Relaxed structures: Ga3PAs2

Films of Ga3PAs2 with (100) faces were cut to different thicknesses. Each has the bulk's composition, and bare surfaces. Indices refer to the conventional cell of the ordered crystal (Imm2). On the cubic axes of the simpler crystal in which P and As aren't told apart, (100) is of the type {110}. The in-plane lattice was held at the bulk's, and all atoms relaxed.

The (100) surface of Ga3PAs2 (Imm2), 4.0 Å film, relaxed in PBE:
12
Lattice="12.0136 0 0 0 5.6583 0 0 0 15.0038" pbc="T T F"
As 3.982 4.033 6.202
As 8.031 4.033 6.202
P 0 4.031 6.404
Ga 6.007 3.015 7.164
Ga 1.972 3.053 7.24
Ga 10.041 3.053 7.24
Ga 0 0.186 7.839
Ga 4.035 0.224 7.764
Ga 7.979 0.224 7.764
P 6.007 1.202 8.6
As 2.025 1.204 8.801
As 9.989 1.204 8.801

The (100) surface of Ga3PAs2 (Imm2), 6.0 Å film, relaxed in PBE:
18
Lattice="12.0136 0 0 0 5.6583 0 0 0 17.0075" pbc="T T F"
As 4.015 4.268 6.241
As 7.999 4.268 6.241
P 0 4.255 6.339
Ga 6.007 2.977 6.881
Ga 1.961 3.068 6.859
Ga 10.053 3.068 6.859
As 2.001 1.21 8.504
P 6.007 1.215 8.504
As 10.012 1.21 8.504
Ga 0 5.355 8.504
Ga 4.06 5.428 8.504
Ga 7.953 5.428 8.504
Ga 6.007 2.977 10.126
Ga 1.961 3.068 10.148
Ga 10.053 3.068 10.148
P 0 4.255 10.669
As 4.015 4.268 10.766
As 7.999 4.268 10.766

The (100) surface of Ga3PAs2 (Imm2), 8.0 Å film, relaxed in PBE:
24
Lattice="12.0136 0 0 0 5.6583 0 0 0 19.0113" pbc="T T F"
As 4.01 4.263 6.215
As 8.004 4.263 6.215
P 0 4.264 6.344
Ga 6.007 3.045 6.981
Ga 1.96 3.12 6.956
Ga 10.054 3.12 6.956
Ga 0 5.449 8.419
Ga 4.054 5.541 8.366
Ga 7.959 5.541 8.366
P 6.007 1.277 8.548
As 1.996 1.277 8.56
As 10.018 1.277 8.56
P 0 4.106 10.463
As 4.011 4.106 10.451
As 8.003 4.106 10.451
Ga 6.007 2.62 10.593
Ga 1.952 2.712 10.645
Ga 10.061 2.712 10.645
Ga 0 0.215 12.03
Ga 4.047 0.29 12.055
Ga 7.966 0.29 12.055
P 6.007 1.435 12.667
As 1.997 1.434 12.796
As 10.017 1.434 12.796
